Monoclinic Bi2ScAlN4 from first principles

This crystal was modelled from In2GaAlN4 (Pm; itself made from GaN by substitution) by replacing Ga by Sc, then replacing In by Bi.

We optimised the atoms and lattice with plane-wave PBEsol in Quantum ESPRESSO, keeping the symmetry. We then ran the hybrid r2SCANh (VASP) on the result. For comparison we relaxed it with the machine-learned potential PET-OMat-S.

Computing times, on virtual CPUs of a shared server
Method | k-points | One run
PBEsol (Quantum ESPRESSO) | 4×7×4 | 3.3 min on 4 CPUs
mBJ (VASP) | 4×7×4 | not given
r2SCANh (VASP) | 3×4×3 | not given
PET-OMat-S | n/a | under 1 s on 1 CPU
One run is the wall time to compute the 8-atom cell from scratch, at fixed geometry with those k-points, plus any analysis of its bands, orbitals and charges, which differs between methods.

The cell's proportions changed by 41% as it relaxed. The r2SCANh k-mesh misses a band edge, which was reached by a step of 0.30 eV along the PBEsol bands. Spin-orbit coupling is left out of the properties listed below, though the crystal holds Bi.

Band gap (eV): PBEsol gives 1.11, r2SCANh gives 1.84
Formation energy (eV/atom): PBEsol gives −0.370, PET-OMat-S gives −0.307
Volume per atom (Å³): PBEsol gives 15.11, PET-OMat-S gives 15.58
Bulk modulus (GPa): PET-OMat-S gives 104

In PBEsol the gap is indirect; the valence edge is mainly N p; the conduction edge is mainly Bi p and N p.

At 0 K, PET-OMat-S finds no imaginary vibration in a supercell of 16 atoms.

The crystal is monoclinic (Pm). Its primitive cell in JSON:
{"lattice_angstrom": [[-5.8641, 0.0, 0.9874], [0.0, -3.3879, 0.0], [1.0433, 0.0, 5.9097]], "species": ["N", "N", "N", "N", "Al", "Sc", "Bi", "Bi"], "fractional": [[0.4341, 0.0, 0.1618], [0.7919, 0.0, 0.5857], [0.9371, 0.5, 0.1807], [0.252, 0.5, 0.6046], [0.9414, 0.5, 0.5021], [0.4372, 0.0, 0.5077], [0.0969, 0.0, 0.972], [0.6095, 0.5, 0.9853]]}